Hexagonal Mg3InN3 from first principles

This crystal was modelled from Mg3BN3 (P63/mmc) by replacing B by In.

Structure relaxed by PBEsol in the program VASP. Relaxed separately: the hybrid HSE06 (VASP), the machine-learned potential PET-OMat-S and r2SCAN (VASP).

Computing times, on virtual CPUs of a shared AMD EPYC server
Method | k-points | One run
PBEsol (VASP) | 8×8×2 | 3 min on 1 CPU
r2SCAN (VASP) | 8×8×2 | 3.5 min on 2 CPUs
OFR2 (VASP) | 8×8×2 | 15 min on 4 CPUs
r2SCANh (VASP) | 4×4×1 | 1.8 min on 8 CPUs
HSE06 (VASP) | 4×4×1 | 2.3 min on 16 CPUs
PET-OMat-S | n/a | under 1 s on 1 CPU
One run is the wall time to compute the 14-atom cell from scratch, at fixed geometry with those k-points, plus any analysis of its bands, orbitals and charges, which differs between methods. Semilocal runs correct the energies, forces and stresses of HSE06 (VASP) for a coarse k-mesh, and a single run's time leaves them out.

The HSE06 k-mesh is coarse, which can put its gap about 0.1 eV off.

The crystal is hexagonal (P63/mmc). Its primitive cell in extended XYZ format, in Å:
14
Lattice="3.5783 0 0 -1.7892 3.0989 0 0 0 18.3442" pbc="T T T"
In 0 0 0
In 0 0 9.172
N 0 2.066 4.586
N 1.789 1.033 13.758
N 0 0 1.98
N 0 0 16.364
N 0 0 11.152
N 0 0 7.192
Mg 0 0 4.586
Mg 0 0 13.758
Mg 0 2.066 2.538
Mg 1.789 1.033 15.806
Mg 1.789 1.033 11.71
Mg 0 2.066 6.634

Band gap (eV): PBEsol gives 0.15, HSE06 gives 0.83, r2SCAN gives 0.28
Formation energy (eV/atom): PBEsol gives −0.423, HSE06 gives −0.350, PET-OMat-S gives −0.394, r2SCAN gives −0.523
Volume per atom (Å³): PBEsol gives 14.53, HSE06 gives 14.58, PET-OMat-S gives 14.99, r2SCAN gives 14.53
Bulk modulus (GPa): PBEsol gives 93, PET-OMat-S gives 86
Harmonic-mean electron mass (m_e): HSE06 gives 0.753
Harmonic-mean hole mass (m_e): HSE06 gives 0.87
Shear modulus (GPa): PBEsol gives 22, PET-OMat-S gives 31
Highest TO phonon at Γ (cm⁻¹): PBEsol gives 700, PET-OMat-S gives 682, r2SCAN gives 718

The PBEsol gap is so narrow that the bands may be crossed or inverted.

At 0 K, PBEsol finds no imaginary vibration at the zone centre, though r2SCAN finds it unstable, with imaginary vibration at the zone centre (down to 26i cm⁻¹).